Relaxed structures: Cs3Au2Br

In Cs3Au2Br, every Cs atom was replaced by Na or K. Each began in the structure of Cs3Au2Br, and the atoms and the lattice relaxed within its symmetry.

Cs3Au2Br (P4/mmm), relaxed in r2SCAN (VASP):
{"group": "P4/mmm", "cell": {"a": 4.294, "c": 12.938}, "sites": [["Au", "2h", 0.5, 0.5, 0.1636], ["Br", "1d", 0.5, 0.5, 0.5], ["Cs", "1a", 0, 0, 0], ["Cs", "2g", 0, 0, 0.3334]]}

Cs3Au2Br (P4/mmm), relaxed in PBEsol (VASP):
{"group": "P4/mmm", "cell": {"a": 4.198, "c": 12.631}, "sites": [["Au", "2h", 0.5, 0.5, 0.1619], ["Br", "1d", 0.5, 0.5, 0.5], ["Cs", "1a", 0, 0, 0], ["Cs", "2g", 0, 0, 0.3324]]}

Na3Au2Br (P4/mmm), unstable to distortion according to a learned potential, relaxed in PBEsol (VASP):
{"group": "P4/mmm", "cell": {"a": 3.533, "c": 10.528}, "sites": [["Au", "2h", 0.5, 0.5, 0.1498], ["Br", "1d", 0.5, 0.5, 0.5], ["Na", "1a", 0, 0, 0], ["Na", "2g", 0, 0, 0.3314]]}

K3Au2Br (P4/mmm), relaxed in PBEsol (VASP):
{"group": "P4/mmm", "cell": {"a": 3.899, "c": 11.745}, "sites": [["Au", "2h", 0.5, 0.5, 0.1607], ["Br", "1d", 0.5, 0.5, 0.5], ["K", "1a", 0, 0, 0], ["K", "2g", 0, 0, 0.335]]}
